Relaxed structures: LiTaO3

In LiTaO3, every Li atom was replaced by K, Cu or Ag. Each began in the structure of LiTaO3, and the atoms and the lattice relaxed within its symmetry.

AgTaO3 (R3c), relaxed in PBEsol (Quantum ESPRESSO):
{"group": "R3c", "cell": {"a": 5.478, "c": 13.808}, "sites": [["Ag", "6a", 0, 0, 0.2479], ["O", "18b", 0.0991, 0.334, 0.0804], ["Ta", "6a", 0, 0, 0.499]]}
